Relaxed structures: WMoS4

Sheets with different numbers of (100) layers were taken from layered WMoS4, stacked as in the bulk. Indices refer to the conventional cell of the ordered crystal (Pmma). On the hexagonal axes of the simpler crystal in which Mo and W aren't told apart, (100) is of the type {0001}. Each sheet stands free in vacuum, and its atoms and in-plane lattice relaxed.

A sheet of WMoS4 (Pmma), 1 layer, relaxed in rev-vdW-DF2 (VASP):
6
Lattice="3.1672 0 0 0 5.4867 0 0 0 16.1392" pbc="T T F"
S 0 1.831 6.497
S 1.584 4.573 6.498
Mo 1.584 0.921 8.07
W 0 3.654 8.07
S 0 1.831 9.642
S 1.584 4.573 9.642

A sheet of WMoS4 (Pmma), 2 layers, relaxed in rev-vdW-DF2 (VASP):
12
Lattice="3.168 0 0 0 5.4879 0 0 0 22.189" pbc="T T F"
S 0 1.833 6.423
S 1.584 4.575 6.423
Mo 1.584 0.922 7.995
W 0 3.656 7.995
S 0 1.833 9.569
S 1.584 4.575 9.568
S 1.584 0.913 12.621
S 0 3.655 12.62
W 0 1.832 14.194
Mo 1.584 4.566 14.194
S 1.584 0.913 15.766
S 0 3.655 15.766
